Relaxed structures: ScAg3Zn2

In ScAg3Zn2, one Sc atom in 6 was replaced by Zr, Hf or W. All runs used one cell of 36 atoms, in which the atoms and the lattice relaxed.

ScAg3Zn2 (P63/mmc), relaxed in r2SCAN:
{"group": "P6_3/mmc", "cell": {"a": 4.507, "c": 11.724}, "sites": [["Ag", "2a", 0, 0, 0], ["Ag", "4f", "1/3", "2/3", 0.6157], ["Sc", "2b", 0, 0, 0.25], ["Zn", "4f", "1/3", "2/3", 0.1223]]}

ScAg3Zn2 (P63/mmc), relaxed in PBEsol:
{"group": "P6_3/mmc", "cell": {"a": 4.465, "c": 11.651}, "sites": [["Ag", "2a", 0, 0, 0], ["Ag", "4f", "1/3", "2/3", 0.1222], ["Sc", "2b", 0, 0, 0.25], ["Zn", "4f", "1/3", "2/3", 0.6134]]}

ScAg3Zn2 (P63/mmc), relaxed in HSE06:
{"group": "P6_3/mmc", "cell": {"a": 4.534, "c": 11.954}, "sites": [["Ag", "2a", 0, 0, 0], ["Ag", "4f", "1/3", "2/3", 0.1255], ["Sc", "2b", 0, 0, 0.25], ["Zn", "4f", "1/3", "2/3", 0.6079]]}

ScAg3Zn2 (P63/mmc), relaxed in HSEsol:
{"group": "P6_3/mmc", "cell": {"a": 4.464, "c": 11.852}, "sites": [["Ag", "2a", 0, 0, 0], ["Ag", "4f", "1/3", "2/3", 0.1269], ["Sc", "2b", 0, 0, 0.25], ["Zn", "4f", "1/3", "2/3", 0.6034]]}

Zr substituting for Sc in ScAg3Zn2 (P63/mmc), 1 in 6, relaxed in r2SCAN:
{"group": "P-62m", "cell": {"a": 7.799, "c": 11.757}, "sites": [["Ag", "2e", 0, 0, 0.2495], ["Ag", "4h", "1/3", "2/3", 0.2498], ["Ag", "6i", 0, 0.3365, 0.3633], ["Ag", "6i", 0, 0.6664, 0.1376], ["Sc", "1a", 0, 0, 0], ["Sc", "2c", "1/3", "2/3", 0], ["Sc", "2d", "1/3", "2/3", 0.5], ["Zn", "6i", 0, 0.3333, 0.1254], ["Zn", "6i", 0, 0.6698, 0.3771], ["Zr", "1b", 0, 0, 0.5]]}

Zr substituting for Sc in ScAg3Zn2 (P63/mmc), 1 in 6, relaxed in PBEsol:
{"group": "P-62m", "cell": {"a": 7.746, "c": 11.592}, "sites": [["Ag", "2e", 0, 0, 0.2494], ["Ag", "4h", "1/3", "2/3", 0.2499], ["Ag", "6i", 0, 0.334, 0.1328], ["Ag", "6i", 0, 0.6638, 0.3678], ["Sc", "1a", 0, 0, 0], ["Sc", "2c", "1/3", "2/3", 0], ["Sc", "2d", "1/3", "2/3", 0.5], ["Zn", "6i", 0, 0.3304, 0.3724], ["Zn", "6i", 0, 0.6671, 0.1307], ["Zr", "1b", 0, 0, 0.5]]}

Zr substituting for Sc in ScAg3Zn2 (P63/mmc), 1 in 6, relaxed in HSE06:
{"group": "P-62m", "cell": {"a": 7.864, "c": 11.905}, "sites": [["Ag", "2e", 0, 0, 0.2499], ["Ag", "4h", "1/3", "2/3", 0.2502], ["Ag", "6i", 0, 0.3367, 0.3737], ["Ag", "6i", 0, 0.666, 0.1274], ["Sc", "1a", 0, 0, 0], ["Sc", "2c", "1/3", "2/3", 0], ["Sc", "2d", "1/3", "2/3", 0.5], ["Zn", "6i", 0, 0.3329, 0.14], ["Zn", "6i", 0, 0.6707, 0.3665], ["Zr", "1b", 0, 0, 0.5]]}

Hf substituting for Sc in ScAg3Zn2 (P63/mmc), 1 in 6, relaxed in r2SCAN:
{"group": "P-62m", "cell": {"a": 7.796, "c": 11.736}, "sites": [["Ag", "2e", 0, 0, 0.2508], ["Ag", "4h", "1/3", "2/3", 0.2504], ["Ag", "6i", 0, 0.3356, 0.3655], ["Ag", "6i", 0, 0.6665, 0.1375], ["Hf", "1b", 0, 0, 0.5], ["Sc", "1a", 0, 0, 0], ["Sc", "2c", "1/3", "2/3", 0], ["Sc", "2d", "1/3", "2/3", 0.5], ["Zn", "6i", 0, 0.3332, 0.1268], ["Zn", "6i", 0, 0.6699, 0.3775]]}

Hf substituting for Sc in ScAg3Zn2 (P63/mmc), 1 in 6, relaxed in PBEsol:
{"group": "P-62m", "cell": {"a": 7.743, "c": 11.579}, "sites": [["Ag", "2e", 0, 0, 0.2504], ["Ag", "4h", "1/3", "2/3", 0.2503], ["Ag", "6i", 0, 0.3349, 0.3692], ["Ag", "6i", 0, 0.6663, 0.1329], ["Hf", "1b", 0, 0, 0.5], ["Sc", "1a", 0, 0, 0], ["Sc", "2c", "1/3", "2/3", 0], ["Sc", "2d", "1/3", "2/3", 0.5], ["Zn", "6i", 0, 0.333, 0.1315], ["Zn", "6i", 0, 0.669, 0.3729]]}

Hf substituting for Sc in ScAg3Zn2 (P63/mmc), 1 in 6, relaxed in HSE06:
{"group": "P-62m", "cell": {"a": 7.862, "c": 11.887}, "sites": [["Ag", "2e", 0, 0, 0.2509], ["Ag", "4h", "1/3", "2/3", 0.2505], ["Ag", "6i", 0, 0.335, 0.3744], ["Ag", "6i", 0, 0.6663, 0.1278], ["Hf", "1b", 0, 0, 0.5], ["Sc", "1a", 0, 0, 0], ["Sc", "2c", "1/3", "2/3", 0], ["Sc", "2d", "1/3", "2/3", 0.5], ["Zn", "6i", 0, 0.333, 0.14], ["Zn", "6i", 0, 0.6696, 0.367]]}

W substituting for Sc in ScAg3Zn2 (P63/mmc), 1 in 6, relaxed in r2SCAN:
{"group": "P-62m", "cell": {"a": 7.772, "c": 11.669}, "sites": [["Ag", "2e", 0, 0, 0.2439], ["Ag", "4h", "1/3", "2/3", 0.2493], ["Ag", "6i", 0, 0.3475, 0.133], ["Ag", "6i", 0, 0.6681, 0.3551], ["Sc", "1b", 0, 0, 0.5], ["Sc", "2c", "1/3", "2/3", 0], ["Sc", "2d", "1/3", "2/3", 0.5], ["W", "1a", 0, 0, 0], ["Zn", "6i", 0, 0.3343, 0.3754], ["Zn", "6i", 0, 0.6868, 0.1128]]}

W substituting for Sc in ScAg3Zn2 (P63/mmc), 1 in 6, relaxed in PBEsol:
{"group": "P-62m", "cell": {"a": 7.726, "c": 11.477}, "sites": [["Ag", "2e", 0, 0, 0.245], ["Ag", "4h", "1/3", "2/3", 0.2493], ["Ag", "6i", 0, 0.3451, 0.1309], ["Ag", "6i", 0, 0.6674, 0.3595], ["Sc", "1b", 0, 0, 0.5], ["Sc", "2c", "1/3", "2/3", 0], ["Sc", "2d", "1/3", "2/3", 0.5], ["W", "1a", 0, 0, 0], ["Zn", "6i", 0, 0.3337, 0.3725], ["Zn", "6i", 0, 0.6838, 0.1159]]}

W substituting for Sc in ScAg3Zn2 (P63/mmc), 1 in 6, relaxed in HSE06:
{"group": "P-62m", "cell": {"a": 7.853, "c": 11.73}, "sites": [["Ag", "2e", 0, 0, 0.2561], ["Ag", "4h", "1/3", "2/3", 0.2509], ["Ag", "6i", 0, 0.3481, 0.3719], ["Ag", "6i", 0, 0.6673, 0.1385], ["Sc", "1a", 0, 0, 0], ["Sc", "2c", "1/3", "2/3", 0], ["Sc", "2d", "1/3", "2/3", 0.5], ["W", "1b", 0, 0, 0.5], ["Zn", "6i", 0, 0.3335, 0.1317], ["Zn", "6i", 0, 0.6883, 0.3841]]}

W substituting for Sc in ScAg3Zn2 (P63/mmc), 1 in 6, relaxed in HSEsol:
{"group": "P-62m", "cell": {"a": 7.748, "c": 11.552}, "sites": [["Ag", "2e", 0, 0, 0.2443], ["Ag", "4h", "1/3", "2/3", 0.249], ["Ag", "6i", 0, 0.333, 0.3608], ["Ag", "6i", 0, 0.6534, 0.1285], ["Sc", "1b", 0, 0, 0.5], ["Sc", "2c", "1/3", "2/3", 0], ["Sc", "2d", "1/3", "2/3", 0.5], ["W", "1a", 0, 0, 0], ["Zn", "6i", 0, 0.3136, 0.1169], ["Zn", "6i", 0, 0.6667, 0.3676]]}
